Relaxed structures: RbKPtC2

In RbKPtC2, a fraction x of the K atoms was replaced by Na. Every composition used one cell of 10 atoms with 2 of these sites, and the atoms and the lattice relaxed.

RbKPtC2 (P3m1), relaxed in r2SCAN (our DFT code):
{"group": "P3m1", "cell": {"a": 5.276, "c": 5.205}, "sites": [["C", "1c", "2/3", "1/3", 0.0955], ["C", "1c", "2/3", "1/3", 0.3387], ["K", "1b", "1/3", "2/3", 0.4556], ["Pt", "1c", "2/3", "1/3", 0.7167], ["Rb", "1a", 0, 0, 0.0138]]}

RbKPtC2 (P3m1), relaxed in PBEsol (our DFT code):
{"group": "P3m1", "cell": {"a": 5.232, "c": 5.19}, "sites": [["C", "1b", "1/3", "2/3", 0.6592], ["C", "1b", "1/3", "2/3", 0.9048], ["K", "1a", 0, 0, 0.5409], ["Pt", "1b", "1/3", "2/3", 0.2824], ["Rb", "1c", "2/3", "1/3", 0.9925]]}

RbKPtC2 (P3m1), relaxed in AM05 (VASP):
{"group": "P3m1", "cell": {"a": 5.299, "c": 5.193}, "sites": [["C", "1a", 0, 0, 0.6599], ["C", "1a", 0, 0, 0.9058], ["K", "1c", "2/3", "1/3", 0.537], ["Pt", "1a", 0, 0, 0.2832], ["Rb", "1b", "1/3", "2/3", 0.9938]]}

RbKPtC2 (P3m1), relaxed in mBEEF (VASP):
{"group": "P3m1", "cell": {"a": 5.349, "c": 5.174}, "sites": [["C", "1c", "2/3", "1/3", 0.663], ["C", "1c", "2/3", "1/3", 0.9079], ["K", "1b", "1/3", "2/3", 0.5398], ["Pt", "1c", "2/3", "1/3", 0.2857], ["Rb", "1a", 0, 0, 0.9834]]}

RbKPtC2 (P3m1), relaxed in r2SCANh (our DFT code):
{"group": "P3m1", "cell": {"a": 5.271, "c": 5.203}, "sites": [["C", "1a", 0, 0, 0.6611], ["C", "1a", 0, 0, 0.9034], ["K", "1c", "2/3", "1/3", 0.545], ["Pt", "1a", 0, 0, 0.2827], ["Rb", "1b", "1/3", "2/3", 0.9875]]}

RbKPtC2 (started in P3m1), relaxed in rev-vdW-DF2 (CP2K):
{"group": "Cm", "cell": {"a": 9.138, "b": 5.276, "c": 5.223, "beta": 90.0}, "sites": [["C", "2a", 0.1667, 0.5, 0.9076], ["C", "2a", 0.1667, 0.5, 0.6636], ["K", "2a", 0.3333, 0, 0.5386], ["Pt", "2a", 0.1667, 0.5, 0.286], ["Rb", "2a", 0, 0, 0.9839]]}

Rb2KNaPt2C4 (Cm), relaxed in PBEsol (our DFT code):
{"group": "Cm", "cell": {"a": 13.651, "b": 5.138, "c": 8.906, "beta": 130.7}, "sites": [["C", "2a", 0.3371, 0.5, 0.1611], ["C", "2a", 0.3372, 0, 0.6809], ["C", "2a", 0.4598, 0.5, 0.2949], ["C", "2a", 0.4599, 0, 0.792], ["K", "2a", 0.2713, 0.5, 0.4372], ["Na", "2a", 0.2417, 0, 0.9073], ["Pt", "2a", 0.1486, 0, 0.4937], ["Pt", "2a", 0.1488, 0.5, 0.9708], ["Rb", "2a", 0.4873, 0.5, 0.9917], ["Rb", "2a", 0.4881, 0, 0.4834]]}

Rb2KNaPt2C4 (Cm), relaxed in AM05 (VASP):
{"group": "Cm", "cell": {"a": 13.729, "b": 5.201, "c": 9.02, "beta": 131.04}, "sites": [["C", "2a", 0.0388, 0.5, 0.8702], ["C", "2a", 0.0389, 0, 0.3746], ["C", "2a", 0.1617, 0.5, 0.0046], ["C", "2a", 0.1619, 0, 0.4867], ["K", "2a", 0.2309, 0, 0.8965], ["Na", "2a", 0.2621, 0.5, 0.4281], ["Pt", "2a", 0.3501, 0, 0.6721], ["Pt", "2a", 0.3503, 0.5, 0.1955], ["Rb", "2a", 0.011, 0.5, 0.5058], ["Rb", "2a", 0.0146, 0, 0.0196]]}

Rb2KNaPt2C4 (Cm), relaxed in r2SCANh (our DFT code):
{"group": "Cm", "cell": {"a": 13.682, "b": 5.175, "c": 8.952, "beta": 130.68}, "sites": [["C", "2a", 0.3374, 0.5, 0.1607], ["C", "2a", 0.3375, 0, 0.6825], ["C", "2a", 0.4584, 0.5, 0.2933], ["C", "2a", 0.4586, 0, 0.7913], ["K", "2a", 0.274, 0.5, 0.441], ["Na", "2a", 0.2438, 0, 0.9072], ["Pt", "2a", 0.1481, 0, 0.4939], ["Pt", "2a", 0.1485, 0.5, 0.9701], ["Rb", "2a", 0.4852, 0, 0.4807], ["Rb", "2a", 0.4883, 0.5, 0.9924]]}

Rb2KNaPt2C4 (Cm), relaxed in HSE06 (VASP):
{"group": "Cm", "cell": {"a": 13.771, "b": 5.214, "c": 9.032, "beta": 130.93}, "sites": [["C", "2a", 0.3384, 0.5, 0.1629], ["C", "2a", 0.3385, 0, 0.682], ["C", "2a", 0.4591, 0.5, 0.2947], ["C", "2a", 0.4592, 0, 0.791], ["K", "2a", 0.2724, 0.5, 0.4386], ["Na", "2a", 0.2403, 0, 0.905], ["Pt", "2a", 0.149, 0, 0.4946], ["Pt", "2a", 0.1493, 0.5, 0.9712], ["Rb", "2a", 0.486, 0.5, 0.9911], ["Rb", "2a", 0.4874, 0, 0.482]]}

RbNaPtC2 (P3m1), relaxed in r2SCAN (our DFT code):
{"group": "P3m1", "cell": {"a": 5.085, "c": 5.185}, "sites": [["C", "1c", "2/3", "1/3", 0.0655], ["C", "1c", "2/3", "1/3", 0.3097], ["Na", "1b", "1/3", "2/3", 0.5149], ["Pt", "1c", "2/3", "1/3", 0.6868], ["Rb", "1a", 0, 0, 0.0433]]}

RbNaPtC2 (started in P3m1), relaxed in AM05 (VASP):
{"group": "Cm", "cell": {"a": 8.847, "b": 5.109, "c": 5.173, "beta": 90.02}, "sites": [["C", "2a", 0.1666, 0.5, 0.9388], ["C", "2a", 0.1666, 0.5, 0.6919], ["Na", "2a", 0.3334, 0, 0.4765], ["Pt", "2a", 0.1667, 0.5, 0.3159], ["Rb", "2a", 0, 0, 0.9566]]}

RbNaPtC2 (P3m1), relaxed in r2SCANh (our DFT code):
{"group": "P3m1", "cell": {"a": 5.077, "c": 5.184}, "sites": [["C", "1b", "1/3", "2/3", 0.0687], ["C", "1b", "1/3", "2/3", 0.3118], ["Na", "1a", 0, 0, 0.5109], ["Pt", "1b", "1/3", "2/3", 0.6892], ["Rb", "1c", "2/3", "1/3", 0.0397]]}
